Computed properties of In2B3As3Sb2 (Imm2)

This crystal was derived from Al2B3As3Sb2 (Imm2; itself made from BAs by substitution) by replacing Al by In.

Method
The geometry is from r2SCAN (VASP, 520 eV cutoff) under symmetry constraints. Values from PBEsol (VASP) and the machine-learned potential PET-OMat-S follow a separate relaxation.

Computing times, on virtual CPUs of a shared Intel Xeon server
Method | k-points | One run
r2SCAN (VASP) | 9×9×9 | 4 min on 6 CPUs
PBEsol (VASP) | 9×9×9 | 5.1 min on 2 CPUs
PET-OMat-S | n/a | under 1 s on 1 CPU
One run is the wall time to compute the 10-atom cell from scratch, at fixed geometry with those k-points, plus any analysis of its bands, orbitals and charges, which differs between methods.

A machine-learned potential finds that this structure, once disturbed, distorts and gains at least 85 meV per atom. The density of states is a broadened average over interpolated bands, and can be 20% or more from the value at the Fermi level itself.

Structure
Orthorhombic, Imm2 (No. 44), with a = 3.397 Å, b = 3.881 Å, c = 31.719 Å
B 2b (0, 1/2, 0.1597), 2b (1/2, 0, 0.2326), 2b (1/2, 0, 0.4467)
In 2b (0, 1/2, 0.3531), 2b (1/2, 0, 0.0673)
As 2a (0, 0, 0.6230), 2a (0, 0, 0.1955), 2a (0, 0, 0.4106)
Sb 2a (0, 0, 0.9883), 2a (0, 0, 0.7731)

Stability
At 0 K, PET-OMat-S finds it unstable, with imaginary vibration in a supercell of 80 atoms (down to 53i cm⁻¹). In r2SCAN it is unstable against its elements.

Properties
Formation energy (eV/atom): r2SCAN gives 0.235, PBEsol gives 0.290, PET-OMat-S gives 0.270
Volume per atom (Å³): r2SCAN gives 20.91, PBEsol gives 20.56, PET-OMat-S gives 21.19
Bulk modulus (GPa): PET-OMat-S gives 69
Density of states at E_F (states/eV per atom): r2SCAN gives 0.41, PBEsol gives 0.41

It has no band gap in r2SCAN.